Relaxed structures: Fe14CoPt

One point defect at a time was put into Fe14CoPt: Co-on-Fe antisite (site 1 of 3); Pt-on-Fe antisite (site 3 of 3). The perfect cell has 32 atoms. Its lattice was held, and the atoms relaxed.

Fe14CoPt (Pm-3m), spin-polarized, relaxed in r2SCAN:
{"group": "Pm-3m", "cell": {"a": 5.764}, "sites": [["Co", "1b", 0.5, 0.5, 0.5], ["Fe", "3c", 0, 0.5, 0.5], ["Fe", "3d", 0, 0, 0.5], ["Fe", "8g", 0.2557, 0.2557, 0.2557], ["Pt", "1a", 0, 0, 0]]}

Fe14CoPt (Pm-3m), spin-polarized, relaxed in PBEsol:
{"group": "Pm-3m", "cell": {"a": 5.669}, "sites": [["Co", "1b", 0.5, 0.5, 0.5], ["Fe", "3c", 0, 0.5, 0.5], ["Fe", "3d", 0, 0, 0.5], ["Fe", "8g", 0.2559, 0.2559, 0.2559], ["Pt", "1a", 0, 0, 0]]}

A neutral Co-on-Fe antisite (site 1 of 3) in Fe14CoPt (Pm-3m), 32-atom cell, spin-polarized, relaxed in r2SCAN:
{"group": "I4/mmm", "cell": {"a": 8.151, "c": 11.528}, "sites": [["Co", "2a", 0, 0, 0], ["Co", "4c", 0, 0.5, 0], ["Fe", "2b", 0, 0, 0.5], ["Fe", "4d", 0, 0.5, 0.25], ["Fe", "8f", 0.25, 0.25, 0.25], ["Fe", "8h", 0.249, 0.249, 0.5], ["Fe", "16n", 0, 0.2542, 0.1211], ["Fe", "16n", 0, 0.2559, 0.3777], ["Pt", "4e", 0, 0, 0.2499]]}

A neutral Co-on-Fe antisite (site 1 of 3) in Fe14CoPt (Pm-3m), 32-atom cell, spin-polarized, relaxed in PBEsol:
{"group": "I4/mmm", "cell": {"a": 8.017, "c": 11.338}, "sites": [["Co", "2a", 0, 0, 0], ["Co", "4c", 0, 0.5, 0], ["Fe", "2b", 0, 0, 0.5], ["Fe", "4d", 0, 0.5, 0.25], ["Fe", "8f", 0.25, 0.25, 0.25], ["Fe", "8h", 0.2499, 0.2499, 0.5], ["Fe", "16n", 0, 0.2555, 0.1217], ["Fe", "16n", 0, 0.2561, 0.3779], ["Pt", "4e", 0, 0, 0.2498]]}

A neutral Pt-on-Fe antisite (site 3 of 3) in Fe14CoPt (Pm-3m), 32-atom cell, spin-polarized, relaxed in r2SCAN:
{"group": "I4/mmm", "cell": {"a": 8.151, "c": 11.528}, "sites": [["Co", "4e", 0, 0, 0.2502], ["Fe", "2b", 0, 0, 0.5], ["Fe", "4d", 0, 0.5, 0.25], ["Fe", "8f", 0.25, 0.25, 0.25], ["Fe", "8h", 0.249, 0.249, 0.5], ["Fe", "16n", 0, 0.244, 0.3728], ["Fe", "16n", 0, 0.2497, 0.1309], ["Pt", "2a", 0, 0, 0], ["Pt", "4c", 0, 0.5, 0]]}

A neutral Pt-on-Fe antisite (site 3 of 3) in Fe14CoPt (Pm-3m), 32-atom cell, spin-polarized, relaxed in PBEsol:
{"group": "I4/mmm", "cell": {"a": 8.017, "c": 11.338}, "sites": [["Co", "4e", 0, 0, 0.2503], ["Fe", "2b", 0, 0, 0.5], ["Fe", "4d", 0, 0.5, 0.25], ["Fe", "8f", 0.25, 0.25, 0.25], ["Fe", "8h", 0.2498, 0.2498, 0.5], ["Fe", "16n", 0, 0.2437, 0.3727], ["Fe", "16n", 0, 0.2503, 0.1321], ["Pt", "2a", 0, 0, 0], ["Pt", "4c", 0, 0.5, 0]]}
